Ag2CdSiSe4 (I-4)

Ag2CdSiSe4 was built from Cu2CdSiSe4 (I-4; itself made from CuInSe2 by substitution) by replacing Cu by Ag.

VASP relaxed the cell in PBEsol, with PBE PAW potentials (Si, Se, Ag, Cd), a 520 eV cutoff, Gaussian smearing of 0.1 eV. A copy was also relaxed with the machine-learned potential MACE-MPA-0.

Computing times, on virtual CPUs of a shared server
Method | k-points | One run
PBEsol (VASP) | 10×10×10 | 3 min on 8 CPUs
MACE-MPA-0 | n/a | under 1 s on 1 CPU
One run is the wall time to compute the 8-atom cell from scratch, at fixed geometry with those k-points, plus any analysis of its bands, orbitals and charges, which differs between methods.

The crystal is tetragonal (I-4). Its primitive cell in POSCAR format:
Ag2CdSiSe4
1.0
5.6845 2.9678 -2.9678
5.6845 -2.9678 2.9678
-5.6845 -2.9678 -2.9678
Si Ag Se Cd
1 2 4 1
Direct
0.5 0.5 0
0 0 0
0.25 0.75 0.5
0.6087 0.1561 0.9933
0.1628 0.6154 0.0067
0.3846 0.3913 0.5474
0.8439 0.8372 0.4526
0.75 0.25 0.5

Cd has 4 Se at 2.64 Å; Si has 4 Se at 2.30 Å; Ag has 4 Se at 2.59 to 2.64 Å.

Method | Band gap (eV) | Formation energy (eV/atom) | Volume per atom (Å³) | Bulk modulus (GPa)
PBEsol | 0.59 | −0.323 | 25.03 | n/a
MACE-MPA-0 | n/a | −0.382 | 26.64 | 44

In PBEsol the gap is indirect; the valence edge is mainly Se p and Ag d; the conduction edge is mainly Se s and Ag s.

At 0 K, MACE-MPA-0 finds no imaginary vibration in a supercell of 64 atoms.